Relaxed structures: Sr4Cu3Ga

One point defect at a time was put into Sr4Cu3Ga: Sr vacancy (next to 7 Cu and 6 Sr); Sr vacancy (next to 6 Cu, 1 Ga and 6 Sr). The perfect cell has 32 atoms. Its lattice was held, and the atoms relaxed.

Sr4Cu3Ga (Pmm2), relaxed in r2SCAN:
{"group": "Pmm2", "cell": {"a": 4.441, "b": 4.589, "c": 11.368}, "sites": [["Cu", "1a", 0, 0, 0.309], ["Cu", "1b", 0, 0.5, 0.8088], ["Cu", "1c", 0.5, 0, 0.4063], ["Ga", "1d", 0.5, 0.5, 0.9074], ["Sr", "1a", 0, 0, 0.9987], ["Sr", "1b", 0, 0.5, 0.4962], ["Sr", "1c", 0.5, 0, 0.7105], ["Sr", "1d", 0.5, 0.5, 0.2173]]}

Sr4Cu3Ga (Pmm2), relaxed in PBEsol:
{"group": "Pmm2", "cell": {"a": 4.389, "b": 4.451, "c": 11.37}, "sites": [["Cu", "1a", 0, 0, 0.3067], ["Cu", "1b", 0, 0.5, 0.8061], ["Cu", "1c", 0.5, 0, 0.4087], ["Ga", "1d", 0.5, 0.5, 0.9094], ["Sr", "1a", 0, 0, 0.9996], ["Sr", "1b", 0, 0.5, 0.4952], ["Sr", "1c", 0.5, 0, 0.7099], ["Sr", "1d", 0.5, 0.5, 0.2185]]}

A neutral Sr vacancy (next to 7 Cu and 6 Sr) in Sr4Cu3Ga (Pmm2), 32-atom cell, relaxed in r2SCAN:
{"group": "Fmm2", "cell": {"a": 9.177, "b": 17.766, "c": 22.736}, "sites": [["Cu", "4a", 0, 0, 0.3513], ["Cu", "4a", 0, 0, 0.8332], ["Cu", "8b", 0.25, 0.25, 0.0947], ["Cu", "8c", 0, 0.2488, 0.8486], ["Cu", "8d", 0.2454, 0, 0.593], ["Cu", "16e", 0.2384, 0.1263, 0.5464], ["Ga", "8c", 0, 0.1249, 0.305], ["Ga", "8c", 0, 0.1264, 0.7941], ["Sr", "4a", 0, 0, 0.5016], ["Sr", "8b", 0.25, 0.25, 0.2528], ["Sr", "8c", 0, 0.1196, 0.1315], ["Sr", "8c", 0, 0.125, 0.6418], ["Sr", "8c", 0, 0.2455, 0.5001], ["Sr", "8d", 0.2407, 0, 0.2493], ["Sr", "16e", 0.2351, 0.119, 0.899]]}

A neutral Sr vacancy (next to 7 Cu and 6 Sr) in Sr4Cu3Ga (Pmm2), 32-atom cell, relaxed in PBEsol:
{"group": "Fmm2", "cell": {"a": 8.902, "b": 17.555, "c": 22.74}, "sites": [["Cu", "4a", 0, 0, 0.3513], ["Cu", "4a", 0, 0, 0.8364], ["Cu", "8b", 0.25, 0.25, 0.0964], ["Cu", "8c", 0, 0.2497, 0.8498], ["Cu", "8d", 0.2467, 0, 0.5939], ["Cu", "16e", 0.2403, 0.1262, 0.5455], ["Ga", "8c", 0, 0.1248, 0.3006], ["Ga", "8c", 0, 0.1266, 0.794], ["Sr", "4a", 0, 0, 0.5024], ["Sr", "8b", 0.25, 0.25, 0.2516], ["Sr", "8c", 0, 0.1204, 0.1336], ["Sr", "8c", 0, 0.1246, 0.6407], ["Sr", "8c", 0, 0.2473, 0.5015], ["Sr", "8d", 0.2432, 0, 0.2488], ["Sr", "16e", 0.2392, 0.1197, 0.8988]]}

A neutral Sr vacancy (next to 6 Cu, 1 Ga and 6 Sr) in Sr4Cu3Ga (Pmm2), 32-atom cell, relaxed in r2SCAN:
{"group": "Fmm2", "cell": {"a": 9.177, "b": 17.766, "c": 22.736}, "sites": [["Cu", "8b", 0.25, 0.25, 0.1716], ["Cu", "8c", 0, 0.1253, 0.9637], ["Cu", "8c", 0, 0.1284, 0.4727], ["Cu", "8d", 0.2442, 0, 0.6741], ["Cu", "16e", 0.2361, 0.1266, 0.7205], ["Ga", "4a", 0, 0, 0.4383], ["Ga", "4a", 0, 0, 0.9155], ["Ga", "8c", 0, 0.2498, 0.4172], ["Sr", "4a", 0, 0, 0.7654], ["Sr", "8b", 0.25, 0.25, 0.0177], ["Sr", "8c", 0, 0.12, 0.1391], ["Sr", "8c", 0, 0.1238, 0.6243], ["Sr", "8c", 0, 0.2458, 0.7672], ["Sr", "8d", 0.2299, 0, 0.022], ["Sr", "16e", 0.2388, 0.1191, 0.3714]]}

A neutral Sr vacancy (next to 6 Cu, 1 Ga and 6 Sr) in Sr4Cu3Ga (Pmm2), 32-atom cell, relaxed in PBEsol:
{"group": "Fmm2", "cell": {"a": 8.902, "b": 17.555, "c": 22.74}, "sites": [["Cu", "8b", 0.25, 0.25, 0.1704], ["Cu", "8c", 0, 0.1251, 0.9675], ["Cu", "8c", 0, 0.1281, 0.473], ["Cu", "8d", 0.2453, 0, 0.6731], ["Cu", "16e", 0.2384, 0.1263, 0.7218], ["Ga", "4a", 0, 0, 0.433], ["Ga", "4a", 0, 0, 0.9165], ["Ga", "8c", 0, 0.2492, 0.9165], ["Sr", "4a", 0, 0, 0.7652], ["Sr", "8b", 0.25, 0.25, 0.0185], ["Sr", "8c", 0, 0.1207, 0.1363], ["Sr", "8c", 0, 0.1241, 0.626], ["Sr", "8c", 0, 0.2472, 0.7661], ["Sr", "8d", 0.236, 0, 0.0221], ["Sr", "16e", 0.2407, 0.12, 0.3712]]}
